Relaxed structures: K3AuO

In K3AuO, a fraction x of the K atoms was replaced by Na. Every composition used one cell of 10 atoms with 6 of these sites, and the atoms and the lattice relaxed.

KNa2AuO (P4/mmm), relaxed in PBEsol (VASP):
{"group": "P4/mmm", "cell": {"a": 4.583, "c": 5.235}, "sites": [["Au", "1a", 0, 0, 0], ["K", "1c", 0.5, 0.5, 0], ["Na", "2e", 0, 0.5, 0.5], ["O", "1d", 0.5, 0.5, 0.5]]}
